Crystal record: CoPdCu (Imm2)

CoPdCu was derived from CoPdNi (Imm2; itself made from Ni by substitution) by replacing Ni by Cu.

Method
Structure relaxed by PBEsol in the program VASP. Relaxed separately: the machine-learned potential MACE-MPA-0.

Computing times, on virtual CPUs of a shared AMD EPYC server
Method | k-points | One run
PBEsol (VASP) | 16×16×16 | not given
MACE-MPA-0 | n/a | under 1 s on 1 CPU
PBEsol+DMFT (w2dynamics) | 16×16×16 | 16 min on 8 CPUs
One run is the wall time to compute the 3-atom cell from scratch, at fixed geometry with those k-points, plus any analysis of its bands, orbitals and charges, which differs between methods. DMFT's k-points and times are for primitive cells, which can have fewer atoms, and one run covers its bands and all the iterations of its loop.

The Fermi velocity is from interpolated bands, which at times puts it 10 to 20% too low. The density of states is a broadened average over interpolated bands, and can be 20% or more from the value at the Fermi level itself. The spins were started parallel, and another order may lie lower.

Properties
Formation energy (eV/atom): PBEsol gives 0.084, MACE-MPA-0 gives 0.076
Spin moment per atom (μB): PBEsol gives 0.70
Volume per atom (Å³): PBEsol gives 12.26, MACE-MPA-0 gives 13.00
Bulk modulus (GPa): MACE-MPA-0 gives 153
Density of states at E_F (states/eV per atom): PBEsol gives 1.21
Mean Fermi velocity (10⁵ m/s): PBEsol gives 2.4

It has no band gap in PBEsol, and the states at the Fermi level are mainly Co d. Dynamical mean-field theory (PBEsol+DMFT in w2dynamics; U = 7.3 eV and J = 0.88 eV on Co d; U = 5.1 eV and J = 0.7 eV on Pd d) describes the paramagnet at 600 K. Such results depend on U and J. The paramagnet is a bad metal, in which d electrons of Co scatter too strongly to form quasiparticles, so it has no mass enhancement. It has unscreened d moments of up to 1.7 μB.

Stability
At 0 K, MACE-MPA-0 finds it unstable, with imaginary vibration in a supercell of 48 atoms (down to 25i cm⁻¹). In PBEsol it is unstable against its elements.

Structure
The crystal is orthorhombic (Imm2). Its primitive cell in POSCAR format:
CoPdCu
1.0
-2.6306 0 0
0 -3.5946 0
1.3153 1.7973 3.8885
Co Cu Pd
1 1 1
Direct
0.3362 0.3362 0.6723
0.996 0.996 0.9921
0.6678 0.6678 0.3356